Relaxed structures: Sc2AlGaO6

In Sc2AlGaO6, every Al atom was replaced by Y, In or Bi. Each began in the structure of Sc2AlGaO6, and the atoms and the lattice relaxed within its symmetry.

Sc2AlGaO6 (Cm), relaxed in LDA (CP2K):
{"group": "Cm", "cell": {"a": 12.555, "b": 3.112, "c": 5.841, "beta": 102.18}, "sites": [["Al", "2a", 0.0897, 0, 0.7895], ["Ga", "2a", 0.41, 0.5, 0.2091], ["O", "2a", 0.0162, 0.5, 0.7494], ["O", "2a", 0.1557, 0, 0.087], ["O", "2a", 0.1703, 0, 0.572], ["O", "2a", 0.3269, 0.5, 0.4344], ["O", "2a", 0.3405, 0.5, 0.903], ["O", "2a", 0.4897, 0, 0.2574], ["Sc", "2a", 0.1557, 0.5, 0.3096], ["Sc", "2a", 0.3452, 0, 0.6886]]}

Sc2InGaO6 (Cm), relaxed in PBEsol (VASP):
{"group": "Cm", "cell": {"a": 13.002, "b": 3.233, "c": 6.149, "beta": 103.15}, "sites": [["Ga", "2a", 0.4069, 0.5, 0.2065], ["In", "2a", 0.0943, 0, 0.7986], ["O", "2a", 0, 0.5, 0.7315], ["O", "2a", 0.1657, 0, 0.1235], ["O", "2a", 0.1773, 0, 0.5552], ["O", "2a", 0.3293, 0.5, 0.4324], ["O", "2a", 0.3391, 0.5, 0.9021], ["O", "2a", 0.4872, 0, 0.2454], ["Sc", "2a", 0.1573, 0.5, 0.3184], ["Sc", "2a", 0.3429, 0, 0.6865]]}

Sc2InGaO6 (Cm), relaxed in LDA (CP2K):
{"group": "Cm", "cell": {"a": 12.83, "b": 3.204, "c": 6.117, "beta": 103.4}, "sites": [["Ga", "2a", 0.4053, 0.5, 0.2053], ["In", "2a", 0.0967, 0, 0.8007], ["O", "2a", 0.0003, 0.5, 0.7329], ["O", "2a", 0.1683, 0, 0.1263], ["O", "2a", 0.1768, 0, 0.5522], ["O", "2a", 0.3294, 0.5, 0.435], ["O", "2a", 0.3366, 0.5, 0.8997], ["O", "2a", 0.487, 0, 0.2437], ["Sc", "2a", 0.157, 0.5, 0.3187], ["Sc", "2a", 0.3427, 0, 0.6855]]}

Sc2GaBiO6 (Cm), unstable to distortion according to a learned potential, relaxed in LDA (CP2K):
{"group": "Cm", "cell": {"a": 12.474, "b": 3.16, "c": 6.571, "beta": 117.47}, "sites": [["Bi", "2a", 0.1096, 0, 0.7617], ["Ga", "2a", 0.3668, 0.5, 0.201], ["O", "2a", 0.0276, 0.5, 0.8964], ["O", "2a", 0.1683, 0, 0.4577], ["O", "2a", 0.2249, 0, 0.1297], ["O", "2a", 0.293, 0.5, 0.8588], ["O", "2a", 0.3624, 0.5, 0.5012], ["O", "2a", 0.466, 0, 0.2521], ["Sc", "2a", 0.1366, 0.5, 0.2527], ["Sc", "2a", 0.3448, 0, 0.6886]]}
